Relaxed structures: Fe3Ge

Biaxial strain was applied to Fe3Ge in the (110) plane. Positive strain is tensile. The atoms and the rest of the lattice relaxed, so that the only stress is the imposed one.

Fe3Ge (Fm-3m), -1% biaxial strain in the (110) plane, spin-polarized, relaxed in PBEsol (VASP):
{"group": "Immm", "cell": {"a": 3.944, "b": 4.014, "c": 5.578}, "sites": [["Fe", "2a", 0, 0, 0], ["Fe", "4j", 0, 0.5, 0.25], ["Ge", "2c", 0, 0, 0.5]]}

Fe3Ge (Fm-3m), +1% biaxial strain in the (110) plane, spin-polarized, relaxed in PBEsol (VASP):
{"group": "Immm", "cell": {"a": 3.954, "b": 4.024, "c": 5.69}, "sites": [["Fe", "2a", 0, 0, 0], ["Fe", "4j", 0, 0.5, 0.2499], ["Ge", "2c", 0, 0, 0.5]]}

Fe3Ge (Fm-3m), +2% biaxial strain in the (110) plane, spin-polarized, relaxed in PBEsol (VASP):
{"group": "Immm", "cell": {"a": 3.924, "b": 4.064, "c": 5.747}, "sites": [["Fe", "2a", 0, 0, 0], ["Fe", "4j", 0, 0.5, 0.2498], ["Ge", "2c", 0, 0, 0.5]]}

Fe3Ge (Fm-3m), +2% biaxial strain in the (110) plane, other dimensions held, spin-polarized, relaxed in PBEsol (VASP):
{"group": "Immm", "cell": {"a": 3.984, "b": 4.064, "c": 5.747}, "sites": [["Fe", "2a", 0, 0, 0], ["Fe", "4j", 0, 0.5, 0.2498], ["Ge", "2c", 0, 0, 0.5]]}
